Crystal record: CrFeO3 (R-3)

The starting structure is Materials Project mp-1078458.

VASP relaxed the atoms and the lattice in PBE+U, with PBE PAW potentials (O, Cr_pv, Fe_pv), a 520 eV cutoff, Gaussian smearing of 0.05 eV, U = 3.7 eV on Cr d, U = 5.3 eV on Fe d and 6×6×6 k-points along the computed cell's own vectors. r2SCAN was run once at that geometry, with no U, from the same starting spins. Its potential for Cr has the 3p shell in the core. The spins are collinear and spin–orbit coupling is left out, so no moment has an orbital part. An atom's moment is the part within a sphere round it, so the atoms' moments needn't add up to the cell's. In a test, such moments on V to Ni lay typically 0.2 to 0.4 μB from measured ordered moments. In a test, a search of spin orders like the one below ended with antiparallel spins for three in four known antiferromagnets, and with parallel ones for seven in eight ferromagnets.

Computing times, on virtual CPUs of a shared server
Method | k-points | Work | Runs | Total CPU time
PBE+U (VASP) | 6×6×6 | 1 cell of 10 atoms, relaxed | 6 | 29 min
r2SCAN (VASP) | 6×6×6 | 1 cell of 10 atoms, fixed geometry | 1 | 13 min
A total includes any relaxation, mostly from another method's geometry, and further runs for band edges, spin states, other properties or references, whose cells and meshes can differ.

The PBE+U formation energy is against the pure elements, each relaxed by the same method but with no U on Cr or Fe. It includes the fitted corrections of Wang et al. (2021) that the Materials Project uses: −0.687 eV for each O, −1.999 eV for each Cr and −2.256 eV for each Fe. In a test on known compounds, such values lay typically 0.05 eV per atom from measured enthalpies, and over 0.18 in one case of ten. It doesn't show whether the crystal is stable against other compounds.

The crystal is trigonal, R-3 (No. 148, hexagonal axes), with a = 5.097 Å, c = 13.807 Å. These and the sites are of the conventional cell, and the computed one has 10 atoms.

Element | Site | Position | Spin moment in PBE+U (μB) | Spin moment in r2SCAN (μB)
O | 18f | 0.0038, 0.3056, 0.2511 | 0.18 | 0.20
Cr | 6c | 0, 0, 0.3465 | −2.84 | −2.72
Fe | 6c | 0, 0, 0.1429 | 4.26 | 4.06

Net spin moment of the 10-atom cell: PBE+U gives 4.00 μB, r2SCAN gives 4.00 μB
Formation energy: PBE+U gives −2.029 eV/atom
Volume: PBE+U gives 10.36 Å³ per atom

In PBE+U the state given has antiparallel spins that don't cancel, and a gap at the computed k-points. Its spins started with sizes of 4 μB on Cr and 5 μB on Fe. The crystal was first relaxed from a start with parallel spins, and two other patterns of signs were then tried at that geometry. The lower lay 80 meV per atom of Cr or Fe below the first state, so it was relaxed in its turn and is the one given. The first had parallel spins, with a net moment of 16.00 μB for this cell. An order that wasn't tried may lie lower. The relaxation kept the symmetry of the atoms and their starting spins. Any distortions of under 0.02 Å were then averaged out.